Relaxed structures: AlB5P5As

In AlB5P5As, every P atom was replaced by N or Sb. Each began in the structure of AlB5P5As, and the atoms and the lattice relaxed within its symmetry.

AlB5P5As (Pm), relaxed in LDA (GPAW):
{"group": "Pm", "cell": {"a": 5.786, "b": 3.269, "c": 8.201, "beta": 90.22}, "sites": [["Al", "1a", 0.3238, 0, 0.3474], ["As", "1b", 0.5318, 0.5, 0.2234], ["B", "1a", 0.6732, 0, 0.6654], ["B", "1a", 0.9928, 0, 0.0009], ["B", "1b", 0.1571, 0.5, 0.6849], ["B", "1b", 0.505, 0.5, 0.9752], ["B", "1b", 0.843, 0.5, 0.3331], ["P", "1a", 0.331, 0, 0.6215], ["P", "1a", 0.6739, 0, 0.9031], ["P", "1a", 0.9746, 0, 0.2408], ["P", "1b", 0.1597, 0.5, 0.9239], ["P", "1b", 0.834, 0.5, 0.5803]]}

AlB5P5As (Pm), relaxed in HSE06 (VASP):
{"group": "Pm", "cell": {"a": 5.816, "b": 3.309, "c": 8.236, "beta": 90.24}, "sites": [["Al", "1a", 0.3262, 0, 0.345], ["As", "1b", 0.5301, 0.5, 0.2252], ["B", "1a", 0.6729, 0, 0.6659], ["B", "1a", 0.9932, 0, 0.001], ["B", "1b", 0.1577, 0.5, 0.6844], ["B", "1b", 0.5054, 0.5, 0.9767], ["B", "1b", 0.8424, 0.5, 0.3326], ["P", "1a", 0.3305, 0, 0.6194], ["P", "1a", 0.673, 0, 0.9039], ["P", "1a", 0.9751, 0, 0.2419], ["P", "1b", 0.16, 0.5, 0.9235], ["P", "1b", 0.8336, 0.5, 0.5806]]}

AlB5Sb5As (Pm), relaxed in PBEsol (our DFT code):
{"group": "Pm", "cell": {"a": 6.526, "b": 3.74, "c": 9.203, "beta": 90.51}, "sites": [["Al", "1a", 0.3518, 0, 0.3247], ["As", "1b", 0.529, 0.5, 0.2282], ["B", "1a", 0.6671, 0, 0.6703], ["B", "1a", 0.9964, 0, 0.0012], ["B", "1b", 0.1586, 0.5, 0.6776], ["B", "1b", 0.5095, 0.5, 0.9999], ["B", "1b", 0.8174, 0.5, 0.3262], ["Sb", "1a", 0.3308, 0, 0.6049], ["Sb", "1a", 0.6718, 0, 0.9144], ["Sb", "1a", 0.9759, 0, 0.2454], ["Sb", "1b", 0.1657, 0.5, 0.9259], ["Sb", "1b", 0.826, 0.5, 0.5813]]}

AlB5Sb5As (Pm), relaxed in LDA (GPAW):
{"group": "Pm", "cell": {"a": 6.464, "b": 3.704, "c": 9.118, "beta": 90.5}, "sites": [["Al", "1a", 0.3512, 0, 0.3251], ["As", "1b", 0.529, 0.5, 0.2282], ["B", "1a", 0.6673, 0, 0.6701], ["B", "1a", 0.9962, 0, 0.0012], ["B", "1b", 0.1586, 0.5, 0.6778], ["B", "1b", 0.5093, 0.5, 0.9993], ["B", "1b", 0.818, 0.5, 0.3265], ["Sb", "1a", 0.3309, 0, 0.6053], ["Sb", "1a", 0.6718, 0, 0.9141], ["Sb", "1a", 0.9758, 0, 0.2453], ["Sb", "1b", 0.1655, 0.5, 0.9259], ["Sb", "1b", 0.8263, 0.5, 0.5813]]}

AlB5Sb5As (Pm), relaxed in HISS (our DFT code):
{"group": "Pm", "cell": {"a": 6.507, "b": 3.727, "c": 9.179, "beta": 90.47}, "sites": [["Al", "1a", 0.3511, 0, 0.3245], ["As", "1b", 0.5285, 0.5, 0.2291], ["B", "1a", 0.6672, 0, 0.6706], ["B", "1a", 0.9959, 0, 0.0008], ["B", "1b", 0.1597, 0.5, 0.6775], ["B", "1b", 0.5092, 0.5, 0.0003], ["B", "1b", 0.8178, 0.5, 0.3262], ["Sb", "1a", 0.3315, 0, 0.6045], ["Sb", "1a", 0.6713, 0, 0.9147], ["Sb", "1a", 0.9758, 0, 0.2447], ["Sb", "1b", 0.1654, 0.5, 0.9255], ["Sb", "1b", 0.8266, 0.5, 0.5818]]}

AlB5Sb5As (Pm), relaxed in HSE06 (VASP):
{"group": "Pm", "cell": {"a": 6.535, "b": 3.744, "c": 9.217, "beta": 90.48}, "sites": [["Al", "1a", 0.3514, 0, 0.3244], ["As", "1b", 0.5285, 0.5, 0.229], ["B", "1a", 0.6672, 0, 0.6705], ["B", "1a", 0.9961, 0, 0.0008], ["B", "1b", 0.1594, 0.5, 0.6774], ["B", "1b", 0.5092, 0.5, 0.0005], ["B", "1b", 0.8175, 0.5, 0.3263], ["Sb", "1a", 0.3313, 0, 0.6043], ["Sb", "1a", 0.6714, 0, 0.9147], ["Sb", "1a", 0.976, 0, 0.2449], ["Sb", "1b", 0.1656, 0.5, 0.9256], ["Sb", "1b", 0.8264, 0.5, 0.5817]]}
